Relaxed structures: Pd4CuIn5

Biaxial strain was applied to Pd4CuIn5 in the (0001) plane. Positive strain is tensile. Indices refer to the conventional cell of the ordered crystal (P3m1). The atoms and the rest of the lattice relaxed, so that the only stress is the imposed one.

Pd4CuIn5 (P3m1), -2% biaxial strain in the (0001) plane, relaxed in r2SCAN (VASP):
{"group": "P3m1", "cell": {"a": 3.164, "c": 21.208}, "sites": [["Cu", "1a", 0, 0, 0.1657], ["In", "1a", 0, 0, 0.3477], ["In", "1a", 0, 0, 0.5456], ["In", "1a", 0, 0, 0.7432], ["In", "1a", 0, 0, 0.9415], ["In", "1c", "2/3", "1/3", 0.071], ["Pd", "1c", "2/3", "1/3", 0.2517], ["Pd", "1c", "2/3", "1/3", 0.4469], ["Pd", "1c", "2/3", "1/3", 0.6444], ["Pd", "1c", "2/3", "1/3", 0.8425]]}

Pd4CuIn5 (P3m1), -2% biaxial strain in the (0001) plane, relaxed in PBEsol (VASP):
{"group": "P3m1", "cell": {"a": 3.099, "c": 21.4}, "sites": [["Cu", "1a", 0, 0, 0.1658], ["In", "1a", 0, 0, 0.3486], ["In", "1a", 0, 0, 0.5458], ["In", "1a", 0, 0, 0.7428], ["In", "1a", 0, 0, 0.9407], ["In", "1c", "2/3", "1/3", 0.0704], ["Pd", "1c", "2/3", "1/3", 0.2525], ["Pd", "1c", "2/3", "1/3", 0.4475], ["Pd", "1c", "2/3", "1/3", 0.6443], ["Pd", "1c", "2/3", "1/3", 0.8416]]}

Pd4CuIn5 (P3m1), -1% biaxial strain in the (0001) plane, relaxed in r2SCAN (VASP):
{"group": "P3m1", "cell": {"a": 3.197, "c": 20.955}, "sites": [["Cu", "1a", 0, 0, 0.1654], ["In", "1a", 0, 0, 0.3473], ["In", "1a", 0, 0, 0.5455], ["In", "1a", 0, 0, 0.7435], ["In", "1a", 0, 0, 0.942], ["In", "1c", "2/3", "1/3", 0.071], ["Pd", "1c", "2/3", "1/3", 0.2511], ["Pd", "1c", "2/3", "1/3", 0.4466], ["Pd", "1c", "2/3", "1/3", 0.6445], ["Pd", "1c", "2/3", "1/3", 0.843]]}

Pd4CuIn5 (P3m1), -1% biaxial strain in the (0001) plane, relaxed in PBEsol (VASP):
{"group": "P3m1", "cell": {"a": 3.13, "c": 21.176}, "sites": [["Cu", "1a", 0, 0, 0.1657], ["In", "1a", 0, 0, 0.3482], ["In", "1a", 0, 0, 0.5457], ["In", "1a", 0, 0, 0.743], ["In", "1a", 0, 0, 0.9411], ["In", "1c", "2/3", "1/3", 0.0706], ["Pd", "1c", "2/3", "1/3", 0.2521], ["Pd", "1c", "2/3", "1/3", 0.4472], ["Pd", "1c", "2/3", "1/3", 0.6444], ["Pd", "1c", "2/3", "1/3", 0.8421]]}

Pd4CuIn5 (P3m1), +1% biaxial strain in the (0001) plane, relaxed in r2SCAN (VASP):
{"group": "P3m1", "cell": {"a": 3.261, "c": 20.439}, "sites": [["Cu", "1a", 0, 0, 0.1656], ["In", "1a", 0, 0, 0.3466], ["In", "1a", 0, 0, 0.5453], ["In", "1a", 0, 0, 0.7437], ["In", "1a", 0, 0, 0.9426], ["In", "1c", "2/3", "1/3", 0.0718], ["Pd", "1c", "2/3", "1/3", 0.2502], ["Pd", "1c", "2/3", "1/3", 0.4461], ["Pd", "1c", "2/3", "1/3", 0.6445], ["Pd", "1c", "2/3", "1/3", 0.8436]]}

Pd4CuIn5 (P3m1), +1% biaxial strain in the (0001) plane, relaxed in PBEsol (VASP):
{"group": "P3m1", "cell": {"a": 3.193, "c": 20.694}, "sites": [["Cu", "1a", 0, 0, 0.1653], ["In", "1a", 0, 0, 0.3473], ["In", "1a", 0, 0, 0.5456], ["In", "1a", 0, 0, 0.7435], ["In", "1a", 0, 0, 0.9421], ["In", "1c", "2/3", "1/3", 0.0708], ["Pd", "1c", "2/3", "1/3", 0.251], ["Pd", "1c", "2/3", "1/3", 0.4467], ["Pd", "1c", "2/3", "1/3", 0.6446], ["Pd", "1c", "2/3", "1/3", 0.843]]}

Pd4CuIn5 (P3m1), +2% biaxial strain in the (0001) plane, relaxed in r2SCAN (VASP):
{"group": "P3m1", "cell": {"a": 3.293, "c": 20.178}, "sites": [["Cu", "1a", 0, 0, 0.1658], ["In", "1a", 0, 0, 0.3463], ["In", "1a", 0, 0, 0.5452], ["In", "1a", 0, 0, 0.7437], ["In", "1a", 0, 0, 0.9428], ["In", "1c", "2/3", "1/3", 0.0723], ["Pd", "1c", "2/3", "1/3", 0.2498], ["Pd", "1c", "2/3", "1/3", 0.4459], ["Pd", "1c", "2/3", "1/3", 0.6445], ["Pd", "1c", "2/3", "1/3", 0.8438]]}

Pd4CuIn5 (P3m1), +2% biaxial strain in the (0001) plane, relaxed in PBEsol (VASP):
{"group": "P3m1", "cell": {"a": 3.225, "c": 20.437}, "sites": [["Cu", "1a", 0, 0, 0.1654], ["In", "1a", 0, 0, 0.3469], ["In", "1a", 0, 0, 0.5455], ["In", "1a", 0, 0, 0.7437], ["In", "1a", 0, 0, 0.9424], ["In", "1c", "2/3", "1/3", 0.0711], ["Pd", "1c", "2/3", "1/3", 0.2505], ["Pd", "1c", "2/3", "1/3", 0.4464], ["Pd", "1c", "2/3", "1/3", 0.6446], ["Pd", "1c", "2/3", "1/3", 0.8434]]}

Pd4CuIn5 (P3m1), +2% biaxial strain in the (0001) plane, other dimensions held, relaxed in r2SCAN (VASP):
{"group": "P3m1", "cell": {"a": 3.293, "c": 20.715}, "sites": [["Cu", "1a", 0, 0, 0.1677], ["In", "1a", 0, 0, 0.3476], ["In", "1a", 0, 0, 0.5451], ["In", "1a", 0, 0, 0.7423], ["In", "1a", 0, 0, 0.9401], ["In", "1c", "2/3", "1/3", 0.0733], ["Pd", "1c", "2/3", "1/3", 0.252], ["Pd", "1c", "2/3", "1/3", 0.4466], ["Pd", "1c", "2/3", "1/3", 0.6438], ["Pd", "1c", "2/3", "1/3", 0.8416]]}

Pd4CuIn5 (P3m1), +2% biaxial strain in the (0001) plane, other dimensions held, relaxed in PBEsol (VASP):
{"group": "P3m1", "cell": {"a": 3.225, "c": 20.917}, "sites": [["Cu", "1a", 0, 0, 0.1673], ["In", "1a", 0, 0, 0.3481], ["In", "1a", 0, 0, 0.5454], ["In", "1a", 0, 0, 0.7423], ["In", "1a", 0, 0, 0.94], ["In", "1c", "2/3", "1/3", 0.0722], ["Pd", "1c", "2/3", "1/3", 0.2525], ["Pd", "1c", "2/3", "1/3", 0.447], ["Pd", "1c", "2/3", "1/3", 0.6439], ["Pd", "1c", "2/3", "1/3", 0.8412]]}
